Magnetic moments of Cs6MnGe2O8 (P-1)

The starting structure is that of Cs6NiSi2O8 (P-1), with Ni replaced by Mn, and Si replaced by Ge.

Method
VASP relaxed the atoms and the lattice in PBE+U, with PBE PAW potentials (O, Mn_pv, Ge_d, Cs_sv), a 520 eV cutoff, Gaussian smearing of 0.05 eV, U = 3.9 eV on Mn d and 4×3×3 k-points along the computed cell's own vectors. r2SCAN was run once at that geometry, with no U, from the same starting spins. The spins are collinear and spin–orbit coupling is left out, so no moment has an orbital part. An atom's moment is the part within a sphere round it, so the atoms' moments needn't add up to the cell's. In a test, such moments on V to Ni lay typically 0.2 to 0.4 μB from measured ordered moments.

Computing times, on virtual CPUs of a shared server
Method | k-points | Work | Runs | Total CPU time
PBE+U (VASP) | 4×3×3 | 1 cell of 17 atoms, relaxed | 3 | 61 min
r2SCAN (VASP) | 4×3×3 | 1 cell of 17 atoms, fixed geometry | 1 | 49 min
A total includes any relaxation, mostly from another method's geometry, and further runs for band edges, spin states, other properties or references, whose cells and meshes can differ.

The PBE+U formation energy is against the pure elements, each relaxed by the same method but with no U on Mn. It includes the fitted corrections of Wang et al. (2021) that the Materials Project uses: −0.687 eV for each O and −1.668 eV for each Mn. In a test on known compounds, such values lay typically 0.05 eV per atom from measured enthalpies, and over 0.18 in one case of ten. It doesn't show whether the crystal is stable against other compounds.

Results
Net spin moment of the 17-atom cell: PBE+U gives 5.00 μB, r2SCAN gives 4.99 μB
Formation energy: PBE+U gives −1.964 eV/atom
Volume: PBE+U gives 24.43 Å³ per atom

In PBE+U the state given has parallel spins, and a gap at the computed k-points. Its spins started with sizes of 5 μB on Mn. The crystal was relaxed from a start with parallel spins. No other order was tried, so the true one is left open. The relaxation kept the symmetry of the atoms and their starting spins. Any distortions of under 0.02 Å were then averaged out.

Structure
The crystal is triclinic, P-1 (No. 2), with a = 7.096 Å, b = 7.486 Å, c = 8.423 Å, α = 83.9°, β = 87.1°, γ = 69.0°. These and the sites are of the conventional cell, and the computed one has 17 atoms.

Element | Site | Position | Spin moment in PBE+U (μB) | Spin moment in r2SCAN (μB)
O | 2i | 0.0073, 0.5382, 0.7456 | 0.02 | 0.04
O | 2i | 0.2469, 0.2370, 0.4861 | 0.02 | 0.04
O | 2i | 0.4315, 0.2814, 0.1660 | 0.00 | 0.00
O | 2i | 0.1779, 0.0429, 0.2113 | 0.00 | 0.00
Mn | 1g | 0, 1/2, 1/2 | 4.56 | 4.45
Ge | 2i | 0.2206, 0.2464, 0.2694 | 0.00 | 0.00
Cs | 2i | 0.1972, 0.6998, 0.0189 | 0.00 | 0.00
Cs | 2i | 0.7152, 0.1844, 0.4505 | 0.00 | 0.00
Cs | 2i | 0.3499, 0.1780, 0.8333 | 0.00 | 0.00